Computed properties of VCrPt4 (C2/m)

The starting structure is that of VNi2 (Immm), with half of the V replaced by Cr and Ni replaced by Pt in one ordered arrangement.

How was it computed?
The geometry is from PBE (420 eV cutoff) under symmetry constraints. Values from the machine-learned potential MACE-MPA-0 follow a separate relaxation.

Computing times, on virtual CPUs of a shared Intel Xeon (Granite Rapids) server
Method | k-points | One run
PBE | 13×13×13 | 91 s on 16 CPUs
MACE-MPA-0 | n/a | under 1 s on 1 CPU
One run is the wall time to compute the 6-atom cell from scratch, at fixed geometry with those k-points, plus any analysis of its bands, orbitals and charges, which differs between methods.

The density of states is a broadened average over interpolated bands, and can be 20% or more from the value at the Fermi level itself. Bulk VCrPt4 was computed with parallel spins. At its relaxed geometry under PBE, one antiparallel start ends about 140 meV per magnetic atom lower, so the moment, gap and stability given are not the ground state's.

Where are the atoms?
The crystal is monoclinic (C2/m). Its primitive cell in extended XYZ format, in Å:
6
Lattice="0 -2.7469 0 -4.6063 1.3734 -0.0538 -1.3862 1.3734 -6.9461" pbc="T T T"
V 0 0 0
Cr -2.996 1.373 -3.5
Pt -5.007 0 -2.35
Pt -2.567 0 -1.211
Pt -3.425 0 -5.789
Pt -0.986 0 -4.65

What is known of its stability?
At 0 K, MACE-MPA-0 finds no imaginary vibration in a supercell of 48 atoms.

What does the calculation predict?
Property | PBE | MACE-MPA-0
Formation energy (eV/atom) | −0.380 | −0.378
Spin moment per atom (μB) | 0.22 | n/a
Volume per atom (Å³) | 14.61 | 14.72
Bulk modulus (GPa) | n/a | 222
Density of states at E_F (states/eV per atom) | 0.89 | n/a

It has no band gap in PBE, and the states at the Fermi level are mainly Cr d, Pt d and V d.